Crystal record: RbAlCl6 (P1)

RbAlCl6 was modelled from RbGaBr6 (P1) by replacing Ga by Al, then replacing Br by Cl.

Method
We optimised the atoms and lattice with plane-wave r2SCAN in our DFT code. We then ran the hybrid HSE06 (our DFT code) and the hybrid DD-r2SCANH (our DFT code) on the result. For comparison we relaxed it with PBEsol (our DFT code).

Computing times, on virtual CPUs of a shared AMD EPYC server
Method | k-points | One run
r2SCAN (our DFT code) | 6×4×4 | 1.8 min on 1 CPU
PBEsol (our DFT code) | 6×4×4 | 60 s on 1 CPU
r2SCAN+D3(BJ)-ATM (our DFT code) | 6×4×4 | 70 s on 1 CPU
HSE06 (our DFT code) | 4×2×2 | 64 s on 1 CPU
DD-r2SCANH (our DFT code) | 4×2×2 | 2.3 min on 1 CPU
One run is the wall time to compute the 8-atom cell from scratch, at fixed geometry with those k-points, plus any analysis of its bands, orbitals and charges, which differs between methods. One run of DD-r2SCANH (our DFT code) leaves out the run for its permittivity.

DD-r2SCANH is a dielectric-dependent global hybrid on r2SCAN, whose share of exact exchange is 1/ε∞. By the cell's electronic permittivity in r2SCAN, 1/ε∞ is 42.2%.

Properties
Property | Method and value
Band gap (eV) | r2SCAN gives 3.16, HSE06 gives 4.29, PBEsol gives 2.83, DD-r2SCANH gives 6.74
Formation energy (eV/atom) | r2SCAN gives −1.542, PBEsol gives −1.377
Volume per atom (Å³) | r2SCAN gives 33.50, PBEsol gives 33.12
Bulk modulus (GPa) | PBEsol gives 5
Long-wavelength refractive index | r2SCAN gives 1.54, PBEsol gives 1.58
Shear modulus (GPa) | PBEsol gives 2

In r2SCAN the gap is nearly direct; the valence edge is mainly Cl p; the conduction edge is mainly Cl p. VdW-DF3-opt1 in the program Quantum ESPRESSO disagrees on the volume per atom, giving 30.08 Å³. The machine-learned potential MACE-MPA-0 has no result, as it relaxes the crystal to another structure.

Stability
At 0 K, r2SCAN finds a vibration that is very soft or unstable.

Structure
Triclinic, P1 (No. 1), with a = 5.997 Å, b = 6.676 Å, c = 6.960 Å, α = 93.6°, β = 91.6°, γ = 105.3°
Al (0.677, 0.154, 0.460)
Cl (0.033, 0.148, 0.465), (0.903, 0.524, 0.104), (0.505, 0.948, 0.221), (0.098, 0.561, 0.862), (0.543, 0.055, 0.731), (0.647, 0.465, 0.424)
Rb (0.047, 0.053, 0.974)

Al has 4 Cl at 2.14 to 2.16 Å.